Orthorhombic MnCo2B4 from first principles

This crystal was modelled from MnFe2B4 (Immm) by replacing Fe by Co.

Method
VASP relaxed the cell in PBEsol, with PBE PAW potentials (B, Mn_pv, Co), a 520 eV cutoff, Gaussian smearing of 0.1 eV. That geometry also served for the hybrid HSE06 (our DFT code).

Computing times, on virtual CPUs of a shared AMD EPYC server
Method | k-points | One run
PBEsol (VASP) | 12×12×12 | not given
r2SCAN+rVV10 (our DFT code) | 12×12×12 | 77 s on 1 CPU
HSE06 (our DFT code) | 10×10×10 | 74 s on 8 CPUs
PBEsol+DMFT (w2dynamics) | 14×14×14 | not given
One run is the wall time to compute the 7-atom cell from scratch, at fixed geometry with those k-points, plus any analysis of its bands, orbitals and charges, which differs between methods. DMFT's k-points and times are for primitive cells, which can have fewer atoms, and one run covers its bands and all the iterations of its loop.

The formation energy's elemental references include antiferromagnetic fcc Mn. The anisotropy is the energy with the spins across an axis, as a mean over such directions, less that with them along it. Here that axis is the orthorhombic axis of 12.22 Å. It is the spin-orbit part alone, with no dipolar or shape energy, for a perfectly ordered crystal at 0 K, from the magnetic force theorem on a finer k-mesh than the one listed (in the first method, 22×22×22). In tests on 17 metals, PBEsol gave the measured sign for 16, but came within a factor of two for only 10. HSE06 tends to make a metal's bands too wide and its moments too large, so a GGA is often nearer to measurement. Bulk MnCo2B4 was computed with parallel spins. At its relaxed geometry under PBEsol, the lower of two antiparallel starts ends about 15 meV per magnetic atom higher, and no other order was tried.

Structure
data_MnCo2B4
_symmetry_space_group_name_H-M 'Immm'
_symmetry_Int_Tables_number 71
_cell_length_a 2.899
_cell_length_b 2.951
_cell_length_c 12.22
_cell_angle_alpha 90
_cell_angle_beta 90
_cell_angle_gamma 90
loop_
_atom_site_label
_atom_site_fract_x
_atom_site_fract_y
_atom_site_fract_z
B1 0 0 0.4302
B2 0.5 0 0.1487
Mn1 0 0 0
Co1 0 0.5 0.1848

Stability
At 0 K, PBEsol in our DFT code finds no imaginary vibration at the zone centre.

Properties
Property | PBEsol | HSE06
Formation energy (eV/atom) | −0.414 | n/a
Spin moment per atom (μB) | 0.22 | 0.50
Volume per atom (Å³) | 7.47 | n/a
Magnetocrystalline anisotropy (positive for an easy axis), in meV/atom | 0.004 | n/a

It has no band gap in PBEsol, and the states at the Fermi level are mainly Co d and Mn d. It has none in HSE06 either. Dynamical mean-field theory (PBEsol+DMFT in w2dynamics; U = 7.3 eV and J = 0.88 eV on Co d; U = 6 eV and J = 0.76 eV on Mn d) describes the paramagnet at 600 K. Such results depend on U and J. The paramagnet is a metal whose quasiparticles are damped, so its mass enhancement is rough. It has a mass enhancement of 2.9 and unscreened d moments of up to 1.2 μB.